SrNbOsGa (F-43m)

SrNbOsGa was modelled from MgNbOsGa (F-43m) by replacing Mg by Sr.

Method
HSE06: hybrid DFT (VASP), gave the structure
r2SCAN: meta-GGA DFT (VASP), relaxed for itself
PET-MAD-S 1.6+D3(BJ): machine-learned potential, relaxed for itself
MN15-L: meta-GGA DFT (VASP), at the HSE06 geometry

Computing times, on virtual CPUs of a shared Intel Xeon server
Method | k-points | One run
HSE06 (VASP) | 4×4×4 | 7.6 min on 2 CPUs
r2SCAN (VASP) | 8×8×8 | 58 s on 1 CPU
MN15-L (VASP) | 8×8×8 | 3.5 min on 1 CPU
LAK (VASP) | 8×8×8 | 1.7 min on 1 CPU
CAM-B3LYP (VASP) | 4×4×4 | 2.5 min on 12 CPUs
PET-MAD-S 1.6+D3(BJ) | n/a | under 1 s on 1 CPU
One run is the wall time to compute the 4-atom cell from scratch, at fixed geometry with those k-points, plus any analysis of its bands, orbitals and charges, which differs between methods. Semilocal runs correct the energies, forces and stresses of HSE06 (VASP) and CAM-B3LYP (VASP) for a coarse k-mesh, and a single run's time leaves them out.

A machine-learned potential finds that this structure, once disturbed, distorts and gains at least 331 meV per atom. Spin-orbit coupling is left out of the properties listed below, though the crystal holds Os. MN15-L is a nonseparable meta-GGA of the Minnesota family, fitted mostly to molecules. MN15-L typically makes a semiconductor's gap 0.5 eV too narrow. The HSE06 k-mesh is coarse, which can put its gap about 0.05 eV off.

Structure
The crystal is cubic, F-43m (No. 216), with a = 6.612 Å. Its sites are Sr 4a (0, 0, 0); Ga 4d (1/4, 1/4, 3/4); Nb 4c (1/4, 1/4, 1/4); Os 4b (0, 0, 1/2).

Properties
Property | HSE06 | r2SCAN | PET-MAD-S 1.6+D3(BJ) | MN15-L
Band gap (eV) | 0.86 | 0.49 | n/a | 0.33
Formation energy (eV/atom) | 0.277 | 0.259 | 0.304 | n/a
Volume per atom (Å³) | 18.07 | 18.27 | 17.75 | n/a
Harmonic-mean electron mass (m_e) | n/a | 0.156 | n/a | 0.135
Harmonic-mean hole mass (m_e) | n/a | 0.47 | n/a | 0.41
Highest TO phonon at Γ (cm⁻¹) | 219 | 215 | 224 | n/a

In HSE06 the gap is indirect; the conduction edge is mainly Nb d. CAM-B3LYP typically makes a semiconductor's gap 2.5 eV too wide. The hybrid CAM-B3LYP in the program VASP disagrees on the band gap, giving 3.29 eV.

Stability
At 0 K, HSE06 finds no imaginary vibration at the zone centre, though PBEsol in the program Quantum ESPRESSO finds it unstable against strain. In HSE06 it is unstable against its elements.